Cs2BaCdAs2 (C2)

This crystal was modelled from Cs2SrCdAs2 (P-4m2) by replacing Sr by Ba, then rearranging the Ba and Cd atoms into a pattern of space group C2.

Method
HSE06: hybrid DFT (VASP), gave the structure
r2SCAN: meta-GGA DFT (VASP), relaxed for itself
SevenNet-0: machine-learned potential, relaxed for itself

Computing times, on virtual CPUs of a shared Intel Xeon server
Method | k-points | One run
HSE06 (VASP) | 2×2×2 | 34 min on 16 CPUs
r2SCAN (VASP) | 3×3×3 | 7.8 min on 16 CPUs
MS1 (VASP) | 3×3×3 | 14 min on 8 CPUs
SevenNet-0 | n/a | under 1 s on 1 CPU
One run is the wall time to compute the 24-atom cell from scratch, at fixed geometry with those k-points, plus any analysis of its bands, orbitals and charges, which differs between methods. Semilocal runs correct the energies, forces and stresses of HSE06 (VASP) for a coarse k-mesh, and a single run's time leaves them out.

The HSE06 k-mesh is coarse, which can put its gap about 0.1 eV off.

Properties
Property | HSE06 | r2SCAN | SevenNet-0
Band gap (eV) | 1.04 | 0.79 | n/a
Formation energy (eV/atom) | −0.665 | −0.743 | −0.596
Volume per atom (Å³) | 39.74 | 39.40 | 40.28
Bulk modulus (GPa) | n/a | n/a | 13
Harmonic-mean electron mass (m_e) | n/a | 0.205 | n/a

In HSE06 the valence edge is mainly As p. PBEsol in the program VASP disagrees on the band gap, giving 0.48 eV.

Stability
At 0 K, SevenNet-0 finds no imaginary vibration at the zone centre.

Structure
data_Cs2BaCdAs2
_symmetry_space_group_name_H-M 'C2'
_symmetry_Int_Tables_number 5
_cell_length_a 15.021
_cell_length_b 15.007
_cell_length_c 11.158
_cell_angle_alpha 90
_cell_angle_beta 130.68
_cell_angle_gamma 90
loop_
_atom_site_label
_atom_site_fract_x
_atom_site_fract_y
_atom_site_fract_z
As1 0.1989 0.3841 0.1681
As2 0.4634 0.1025 0.1766
As3 0.0158 0.1491 0.2302
As4 0.2218 0.8824 0.1749
Ba1 0 0.0196 0
Ba2 0.2684 0.7374 0.0077
Cd1 0 0.4957 0
Ba3 0 0.7444 0
Cd2 0.3005 0.973 0.0509
Cd3 0 0.2606 0
Cs1 0.0255 0.9034 0.332
Cs2 0.319 0.1195 0.3781
Cs3 0.2038 0.115 0.658
Cs4 0.0868 0.3735 0.3862